Relaxed structures: MgTe

Films of MgTe with (10-10) faces were cut to different thicknesses. Each has the bulk's composition, and bare surfaces. The in-plane lattice was held at the bulk's, and all atoms relaxed.

The (10-10) surface of MgTe (P63mc), 4.0 Å film, relaxed in r2SCAN (VASP):
4
Lattice="4.5733 0 0 0 7.4535 0 0 0 14.317" pbc="T T F"
Te 2.287 4.837 6.205
Mg 0 3.585 6.995
Mg 2.287 7.312 7.322
Te 0 1.11 8.112

The (10-10) surface of MgTe (P63mc), 7.9 Å film, relaxed in r2SCAN (VASP):
8
Lattice="4.5733 0 0 0 7.4535 0 0 0 18.268" pbc="T T F"
Te 2.287 4.669 6.246
Mg 2.287 7.162 7.211
Mg 0 3.937 7.614
Te 0 1.076 7.918
Te 0 4.803 10.35
Mg 0 0.21 10.654
Mg 2.287 3.436 11.057
Te 2.287 0.943 12.022

The (10-10) surface of MgTe (P63mc), 11.9 Å film, relaxed in r2SCAN (VASP):
12
Lattice="4.5733 0 0 0 7.4535 0 0 0 22.219" pbc="T T F"
Te 2.287 4.598 6.259
Mg 2.287 7.106 7.163
Mg 0 3.895 7.655
Te 0 1.028 7.868
Te 0 4.779 10.366
Mg 0 0.134 10.545
Mg 2.287 3.861 11.674
Te 2.287 1.052 11.853
Te 2.287 4.755 14.351
Mg 2.287 0.169 14.564
Mg 0 3.379 15.056
Te 0 0.872 15.96

The (10-10) surface of MgTe (P63mc), 15.8 Å film, relaxed in r2SCAN (VASP):
16
Lattice="4.5733 0 0 0 7.4535 0 0 0 26.17" pbc="T T F"
Te 2.287 4.564 6.266
Mg 2.287 7.079 7.146
Mg 0 3.871 7.668
Te 0 1 7.847
Te 0 4.746 10.38
Mg 0 0.095 10.516
Mg 2.287 3.845 11.711
Te 2.287 1.036 11.81
Te 2.287 4.763 14.36
Mg 2.287 0.118 14.459
Mg 0 3.821 15.654
Te 0 1.019 15.79
Te 0 4.727 18.323
Mg 0 0.145 18.502
Mg 2.287 3.352 19.024
Te 2.287 0.838 19.904
